Monoclinic NaAuCo2O4 from first principles

This crystal was built from AuCoO2 (P63/mmc) by replacing 50% of the Au by Na in an ordered pattern.

Method
We optimised the atoms and lattice with plane-wave HSE06 in our DFT code, keeping the symmetry. For comparison we relaxed it with r2SCAN (our DFT code) and the machine-learned potential PET-OMAD-S.

Computing times, on virtual CPUs of a shared AMD EPYC server
Method | k-points | One run
HSE06 (our DFT code) | 9×9×9 | 1.8 min on 16 CPUs
r2SCAN (our DFT code) | 9×9×9 | 3.2 min on 2 CPUs
r2SCAN+rVV10 (our DFT code) | 9×9×9 | 83 s on 2 CPUs
DSH (our DFT code) | 5×5×5 | 97 s on 4 CPUs
PET-OMAD-S | n/a | under 1 s on 1 CPU
One run is the wall time to compute the 16-atom cell from scratch, at fixed geometry with those k-points, plus any analysis of its bands, orbitals and charges, which differs between methods. One run of DSH (our DFT code) leaves out the run for its permittivity.

A machine-learned potential finds that this structure, once disturbed, distorts and gains at least 8 meV per atom. The properties listed below are for a state with no moment on Co. A review of the runs doubts the band gap from HSE06 (our DFT code) and DSH (our DFT code), as the k-points may have missed a band edge, or a crossing of bands.

Structure
Monoclinic, C2/m (No. 12), with a = 24.598 Å, b = 2.887 Å, c = 4.998 Å, β = 101.2°
O 4i (0.0373, 0, 0.366), 4i (0.4590, 0, 0.124), 4i (0.2121, 0, 0.548), 4i (0.7094, 0, 0.045)
Co 2a (0, 0, 0), 2d (0, 1/2, 1/2), 4i (0.2495, 0, 0.255)
Na 4i (0.1245, 0, 0.461)
Au 4i (0.3747, 0, 0.039)

Co has 6 O at 1.88 to 1.96 Å.

Stability
At 0 K, PBEsol in our DFT code finds it unstable, with imaginary vibration at the zone centre (down to 44i cm⁻¹).

Properties
Band gap (eV): HSE06 gives 2.52, r2SCAN gives 1.02
Formation energy (eV/atom): HSE06 gives −1.120, r2SCAN gives −1.162
Volume per atom (Å³): HSE06 gives 10.88, r2SCAN gives 10.92, PET-OMAD-S gives 10.83

In HSE06 the gap is indirect. With 10×10×10 k-points in place of 9×9×9, HSE06 gives a band gap of 2.18 eV. The hybrid DSH in our DFT code disagrees on the band gap, giving 3.60 eV. SOGGA typically makes a semiconductor's gap 1.2 eV too narrow. SOGGA in the program VASP disagrees on the band gap, giving 0.15 eV.